Relaxed structures: CuPtCo2O4

In CuPtCo2O4, every Pt atom was replaced by Ni or Pd. Each began in the structure of CuPtCo2O4, and the atoms and the lattice relaxed within its symmetry.

CuNiCo2O4 (P2/m), relaxed in PBEsol (VASP):
{"group": "P2/m", "cell": {"a": 4.863, "b": 2.79, "c": 5.825, "beta": 106.2}, "sites": [["Co", "1a", 0, 0, 0], ["Co", "1e", 0.5, 0.5, 0], ["Cu", "1f", 0, 0.5, 0.5], ["Ni", "1g", 0.5, 0, 0.5], ["O", "2m", 0.3924, 0, 0.1774], ["O", "2n", 0.1105, 0.5, 0.8284]]}

CuPdCo2O4 (P2/m), relaxed in PBEsol (VASP):
{"group": "P2/m", "cell": {"a": 4.873, "b": 2.798, "c": 6.008, "beta": 105.62}, "sites": [["Co", "1a", 0, 0, 0], ["Co", "1e", 0.5, 0.5, 0], ["Cu", "1f", 0, 0.5, 0.5], ["O", "2m", 0.3851, 0, 0.161], ["O", "2n", 0.109, 0.5, 0.8274], ["Pd", "1g", 0.5, 0, 0.5]]}
